Crystal record: Zr3Ta2Nb2N7 (R3m)

Zr3Ta2Nb2N7 was modelled from Ti3Ta2Nb2N7 (R3m; itself made from NbN by substitution) by replacing Ti by Zr.

Method
The geometry is from PBE (VASP, 520 eV cutoff) under symmetry constraints. Values from the machine-learned potential PET-OMAD-S follow a separate relaxation.

Computing times, on virtual CPUs of a shared server
Method | k-points | One run
PBE (VASP) | 11×11×11 | 2.8 min on 16 CPUs
PET-OMAD-S | n/a | under 1 s on 1 CPU
One run is the wall time to compute the 14-atom cell from scratch, at fixed geometry with those k-points, plus any analysis of its bands, orbitals and charges, which differs between methods.

A machine-learned potential finds that this structure, once disturbed, distorts and gains at least 25 meV per atom. The density of states is a broadened average over interpolated bands, and can be 20% or more from the value at the Fermi level itself.

Structure
The crystal is trigonal, R3m (No. 160, hexagonal axes), with a = 3.184 Å, c = 54.251 Å. Its sites are N 3a (0, 0, 0.9996), 3a (0, 0, 0.7155), 3a (0, 0, 0.4291), 3a (0, 0, 0.1448), 3a (0, 0, 0.8589), 3a (0, 0, 0.5701), 3a (0, 0, 0.2823); Zr 3a (0, 0, 0.3577), 3a (0, 0, 0.7867), 3a (0, 0, 0.6414); Nb 3a (0, 0, 0.0721), 3a (0, 0, 0.5010); Ta 3a (0, 0, 0.2141), 3a (0, 0, 0.9267).

Properties
Property | PBE | PET-OMAD-S
Formation energy (eV/atom) | −1.290 | −1.499
Volume per atom (Å³) | 11.34 | 11.01
Bulk modulus (GPa) | n/a | 267
Density of states within 0.4 eV of E_F (states/eV per atom) | 0.40 | n/a

It has no band gap in PBE, and the states at the Fermi level are mainly Nb d, Ta d and Zr d.

Stability
At 0 K, PET-OMAD-S finds it unstable, with imaginary vibration in a supercell of 56 atoms (down to 212i cm⁻¹).